Relaxed structures: TaNbSi2P2

In TaNbSi2P2, a fraction x of the Ta atoms was replaced by W. Every composition used one cell of 12 atoms with 2 of these sites, and the atoms and the lattice relaxed.

TaNbSi2P2 (P4mm), relaxed in r2SCAN:
{"group": "P4mm", "cell": {"a": 3.426, "c": 7.734}, "sites": [["Nb", "1b", 0.5, 0.5, 0.4712], ["P", "1a", 0, 0, 0.3427], ["P", "1b", 0.5, 0.5, 0.1269], ["Si", "2c", 0, 0.5, 0.736], ["Ta", "1a", 0, 0, 0]]}

TaWNb2Si4P4 (I4mm), relaxed in PBEsol:
{"group": "I4mm", "cell": {"a": 4.794, "c": 15.26}, "sites": [["Nb", "4b", 0, 0.5, 0.2358], ["P", "2a", 0, 0, 0.1683], ["P", "2a", 0, 0, 0.6721], ["P", "4b", 0, 0.5, 0.0639], ["Si", "8c", 0.2499, 0.2499, 0.8685], ["Ta", "2a", 0, 0, 0.5005], ["W", "2a", 0, 0, 0.9983]]}

WNbSi2P2 (P4mm), relaxed in r2SCAN:
{"group": "P4mm", "cell": {"a": 3.41, "c": 7.594}, "sites": [["Nb", "1a", 0, 0, 0.4731], ["P", "1a", 0, 0, 0.1234], ["P", "1b", 0.5, 0.5, 0.3398], ["Si", "2c", 0, 0.5, 0.7397], ["W", "1b", 0.5, 0.5, 0.997]]}

WNbSi2P2 (P4mm), relaxed in PBEsol:
{"group": "P4mm", "cell": {"a": 3.384, "c": 7.569}, "sites": [["Nb", "1b", 0.5, 0.5, 0.4728], ["P", "1a", 0, 0, 0.3389], ["P", "1b", 0.5, 0.5, 0.1253], ["Si", "2c", 0, 0.5, 0.7391], ["W", "1a", 0, 0, 0.9977]]}
